Relaxed structures: LiInNCl

In LiInNCl, every In atom was replaced by Al, Ga or Y. Each began in the structure of LiInNCl, and the atoms and the lattice relaxed within its symmetry.

LiGaNCl (R3m), held on the lattice of LiInNCl, relaxed in PBE+D3(BJ) (VASP):
{"group": "R3m", "cell": {"a": 3.474, "c": 17.699}, "sites": [["Cl", "3a", 0, 0, 0.7301], ["Ga", "3a", 0, 0, 0.5415], ["Li", "3a", 0, 0, 0.0046], ["N", "3a", 0, 0, 0.2239]]}
